Relaxed structures: BaPd2SnSb

Films of BaPd2SnSb with (010) faces were cut to different thicknesses. Each has the bulk's composition, and bare surfaces. Indices refer to the conventional cell of the ordered crystal (P21/m). On the tetragonal axes of the simpler crystal in which Pd and Ba aren't told apart, (010) is of the type {100}. The in-plane lattice was held at the bulk's, and all atoms relaxed.

BaPd2SnSb (P21/m), relaxed in PBEsol:
{"group": "P2_1/m", "cell": {"a": 4.678, "b": 4.658, "c": 10.812, "beta": 90.86}, "sites": [["Ba", "2e", 0.2438, 0.75, 0.2432], ["Pd", "2e", 0.2144, 0.25, 0.9991], ["Pd", "2e", 0.2546, 0.75, 0.6288], ["Sb", "2e", 0.2732, 0.75, 0.8774], ["Sn", "2e", 0.2495, 0.25, 0.4999]]}

The (010) surface of BaPd2SnSb (P21/m), 4.7 Å film, relaxed in r2SCAN:
10
Lattice="10.9502 0.014 0 -0.0648 4.7236 0 0 0 15.329" pbc="T T F"
Sb 1.231 3.556 6.249
Ba 8.288 3.568 6.434
Sn 5.283 1.204 6.454
Pd 3.861 3.555 6.825
Pd 0.229 1.184 6.911
Pd 10.657 3.553 8.418
Pd 7.024 1.182 8.504
Ba 2.597 1.17 8.895
Sn 5.603 3.534 8.875
Sb 9.655 1.181 9.08

The (010) surface of BaPd2SnSb (P21/m), 4.7 Å film, relaxed in PBEsol:
10
Lattice="10.8113 0 0 -0.07 4.6776 0 0 0 15.329" pbc="T T F"
Sb 1.204 3.523 6.235
Sn 5.156 1.188 6.459
Ba 8.223 3.52 6.465
Pd 0.189 1.172 6.891
Pd 3.784 3.515 6.875
Pd 10.552 3.505 8.438
Pd 6.957 1.162 8.454
Ba 2.518 1.158 8.864
Sn 5.585 3.489 8.87
Sb 9.537 1.155 9.094

The (010) surface of BaPd2SnSb (P21/m), 7.0 Å film, relaxed in r2SCAN:
15
Lattice="10.9502 0.014 0 -0.0648 4.7236 0 0 0 17.658" pbc="T T F"
Ba 8.324 3.542 6.348
Sb 1.214 3.515 6.403
Sn 5.408 1.176 6.486
Pd 3.977 3.524 6.709
Pd 0.089 1.14 6.773
Ba 2.619 1.166 8.829
Pd 6.863 1.192 8.829
Sb 9.472 1.182 8.829
Sn 5.572 3.539 8.829
Pd 10.861 3.556 8.829
Pd 0.089 1.14 10.885
Pd 3.977 3.524 10.949
Sn 5.408 1.176 11.172
Sb 1.214 3.515 11.255
Ba 8.324 3.542 11.31

The (010) surface of BaPd2SnSb (P21/m), 7.0 Å film, relaxed in PBEsol:
15
Lattice="10.8113 0 0 -0.07 4.6776 0 0 0 17.658" pbc="T T F"
Sb 1.215 3.478 6.428
Ba 8.21 3.498 6.399
Sn 5.33 1.159 6.484
Pd 3.916 3.483 6.7
Pd 0.097 1.125 6.79
Ba 2.59 1.152 8.829
Pd 6.758 1.177 8.829
Sb 9.34 1.158 8.829
Sn 5.483 3.5 8.829
Pd 10.724 3.508 8.829
Pd 0.097 1.125 10.868
Pd 3.916 3.483 10.958
Sn 5.33 1.159 11.174
Sb 1.215 3.478 11.23
Ba 8.21 3.498 11.259

The (010) surface of BaPd2SnSb (P21/m), 9.3 Å film, relaxed in r2SCAN:
20
Lattice="10.9502 0.014 0 -0.0648 4.7236 0 0 0 19.987" pbc="T T F"
Sb 1.228 3.56 6.288
Sn 5.46 1.198 6.421
Ba 8.305 3.572 6.445
Pd 3.993 3.549 6.554
Pd 0.101 1.19 6.834
Pd 10.826 3.584 8.604
Ba 2.633 1.189 8.705
Pd 6.836 1.205 8.821
Sn 5.436 3.554 8.787
Sb 9.546 1.207 8.988
Sb 1.339 3.53 10.999
Sn 5.45 1.183 11.2
Pd 4.049 3.532 11.166
Ba 8.252 3.549 11.282
Pd 0.059 1.153 11.383
Pd 10.785 3.548 13.153
Pd 6.892 1.188 13.433
Ba 2.58 1.166 13.542
Sn 5.425 3.539 13.566
Sb 9.657 1.178 13.699

The (010) surface of BaPd2SnSb (P21/m), 9.3 Å film, relaxed in PBEsol:
20
Lattice="10.8113 0 0 -0.07 4.6776 0 0 0 19.987" pbc="T T F"
Sb 1.234 3.532 6.317
Sn 5.384 1.185 6.438
Ba 8.197 3.533 6.511
Pd 3.938 3.512 6.572
Pd 0.11 1.185 6.859
Pd 10.698 3.547 8.617
Ba 2.606 1.175 8.719
Pd 6.761 1.19 8.817
Sn 5.361 3.515 8.81
Sb 9.43 1.191 9.01
Sb 1.311 3.487 10.977
Sn 5.38 1.163 11.177
Pd 3.98 3.488 11.17
Ba 8.135 3.502 11.268
Pd 0.044 1.131 11.37
Pd 10.631 3.493 13.128
Pd 6.804 1.166 13.415
Ba 2.544 1.145 13.476
Sn 5.357 3.492 13.549
Sb 9.508 1.146 13.67
